Tetragonal Li4Cu from first principles

Li4Cu was derived from Au4Cu (I4/mmm) by replacing Au by Pt, then replacing Pt by Li.

Method
The geometry is from r2SCAN (our DFT code, 500 eV cutoff) under symmetry constraints. Single-point runs followed with RPA@r2SCAN (VASP). Values from the hybrid HSE06 (our DFT code) and PBEsol (our DFT code) follow a separate relaxation.

Computing times, on virtual CPUs of a shared AMD EPYC server
Method | k-points | One run
r2SCAN (our DFT code) | 14×14×14 | 57 s on 1 CPU
r2SCAN (VASP) | 14×14×14 | not given
PBEsol (our DFT code) | 14×14×14 | 35 s on 1 CPU
r2SCAN+SOC (our DFT code) | 14×14×14 | 43 s on 2 CPUs
HSE06 (our DFT code) | 11×11×11 | 22 s on 8 CPUs
RPA@r2SCAN (VASP) | n/a | not given
One run is the wall time to compute the 5-atom cell from scratch, at fixed geometry with those k-points, plus any analysis of its bands, orbitals and charges, which differs between methods. The RPA's time for a cell covers about twenty starts of its program, on the primitive cell and several k-meshes, which count as one run.

The RPA's numerical error is about 5 meV per atom in a crystal with a clear gap and 15 in one without, or at times three times that, so it doesn't resolve smaller differences. HSE06 tends to make a metal's bands too wide and its moments too large, so a GGA is often nearer to measurement. The density of states is a broadened average over interpolated bands, and can be 20% or more from the value at the Fermi level itself.

Properties
Property | r2SCAN | HSE06 | PBEsol | RPA@r2SCAN
Formation energy (eV/atom) | 0.035 | 0.009 | 0.029 | 0.022
Volume per atom (Å³) | 16.90 | 17.09 | 16.37 | n/a
Bulk modulus (GPa) | n/a | 19 | 21 | n/a
Density of states at E_F (states/eV per atom) | 0.38 | 0.36 | 0.41 | n/a
Highest phonon at Γ (cm⁻¹) | 350 | 329 | 354 | n/a

It has no band gap in r2SCAN. It has none in HSE06 either.

Stability
At 0 K, r2SCAN finds no imaginary vibration at the zone centre, though the machine-learned potential MACE-MPA-0 finds it unstable, with imaginary vibration in a supercell of 80 atoms (down to 45i cm⁻¹). In r2SCAN it is unstable against its elements.

Structure
The crystal is tetragonal, I4/mmm (No. 139), with a = 2.844 Å, c = 20.892 Å. Its sites are Cu 2a (0, 0, 0); Li 4e (0, 0, 0.1926), 4e (0, 0, 0.4216).